In2GaAsSb2 (I-4m2)

In2GaAsSb2 was derived from In2AlAsSb2 (I-4m2; itself made from InSb by substitution) by replacing Al by Ga.

Structure relaxed by r2SCAN in the program VASP. Relaxed separately: PBEsol (VASP) and the machine-learned potential PET-OMat-S.

Computing times, on virtual CPUs of a shared Intel Xeon server
Method | k-points | One run
r2SCAN (VASP) | 8×8×8 | not given
r2SCAN (GPAW) | 8×8×8 | 17 min on 8 CPUs
PBEsol (VASP) | 8×8×8 | not given
r2SCAN+rVV10 (VASP) | 8×8×8 | not given
PET-OMat-S | n/a | under 1 s on 1 CPU
One run is the wall time to compute the 6-atom cell from scratch, at fixed geometry with those k-points, plus any analysis of its bands, orbitals and charges, which differs between methods.

The hardness isn't simulated, but is estimated as 0.151 times the shear modulus, by Teter's empirical rule. In tests on known covalent crystals, that was typically within 20% of the measured hardness, and at times 50% off. It leaves out the hardening of real samples by alloying, dopants and other defects.

Property | r2SCAN | PBEsol | PET-OMat-S
Formation energy (eV/atom) | −0.269 | −0.113 | −0.149
Volume per atom (Å³) | 30.82 | 30.43 | 32.02
Bulk modulus (GPa) | n/a | 49 | 42
Vickers hardness estimate (GPa) | n/a | 3.8 | 3.3
Shear modulus (GPa) | n/a | 25 | 22
Debye temperature from elasticity (K) | n/a | 225 | 212
Highest TO phonon at Γ (cm⁻¹) | n/a | 211 | 200

It has no band gap in r2SCAN.

At 0 K, PBEsol finds no imaginary vibration at the zone centre.

{"space_group": "I-4m2 (No. 119)", "abc_angstrom": [4.428, 4.428, 18.859], "angles": [90, 90, 90], "sites": [["Ga", "2b", 0, 0, 0.5], ["As", "2d", 0.5, 0, 0.25], ["In", "4e", 0, 0, 0.1707], ["Sb", "4f", 0, 0.5, 0.0794]]}

In has 2 As at 2.67 and 2 Sb at 2.81 Å; Ga has 4 Sb at 2.67 Å.